Computed properties of Sc4Ag4Te7Se (R3m)

This crystal was derived from ScInTe2 (R3m) by replacing 12.5% of the Te by Se in an ordered pattern, then replacing In by Ag.

The geometry is from PBEsol (VASP, 520 eV cutoff) under symmetry constraints. Single-point runs followed with G0W0@r2SCAN (VASP).

Computing times, on virtual CPUs of a shared Intel Xeon server
Method | k-points | One run
PBEsol (VASP) | 4×4×4 | not given
r2SCAN (GPAW) | 4×4×4 | 36 min on 8 CPUs
r2SCANh (VASP) | 2×2×2 | not given
HSE06 (VASP) | 2×2×2 | not given
G0W0@r2SCAN (VASP) | 2×2×2 | not given
evGW0@PBEsol (VASP) | 2×2×2 | not given
One run is the wall time to compute the 16-atom cell from scratch, at fixed geometry with those k-points, plus any analysis of its bands, orbitals and charges, which differs between methods.

A machine-learned potential finds that this structure, once disturbed, distorts and gains at least 67 meV per atom. The G0W0@r2SCAN gap is rough, as its basis and k-mesh aren't fully converged. Spin-orbit coupling is left out of the properties listed below, though the crystal holds Te.

The crystal is trigonal (R3m). Its primitive cell in fractional coordinates:
a, b, c = 8.125, 8.125, 8.512 Å; α, β, γ = 90°, 118.51°, 60°
Sc 0.9872 0.0064 0.9808
Sc 0.0018 0.4991 0.9912
Sc 0.4903 0.0107 0.9912
Sc 0.4903 0.4991 0.9912
Ag 0.1714 0.6437 0.5277
Ag 0.1714 0.1849 0.5277
Ag 0.7126 0.6437 0.5277
Ag 0.6454 0.1773 0.4681
Se 0.2013 0.3994 0.8019
Te 0.1652 0.9174 0.7458
Te 0.6632 0.4194 0.7458
Te 0.6632 0.9174 0.7458
Te 0.8248 0.0876 0.2253
Te 0.8366 0.5817 0.255
Te 0.3129 0.0876 0.2253
Te 0.3129 0.5995 0.2253

Method | Band gap (eV) | Formation energy (eV/atom) | Volume per atom (Å³) | Harmonic-mean electron mass (m_e)
PBEsol | 0.41 | −0.722 | 25.38 | 0.504
G0W0@r2SCAN | 1.33 | n/a | n/a | n/a

In PBEsol the gap is indirect; the valence edge is mainly Te p; the conduction edge is mainly Sc d. The self-consistent evGW0@PBEsol in the program VASP gives a band gap of 1.27 eV.

At 0 K, the machine-learned potential PET-OMAD-S finds it unstable against strain.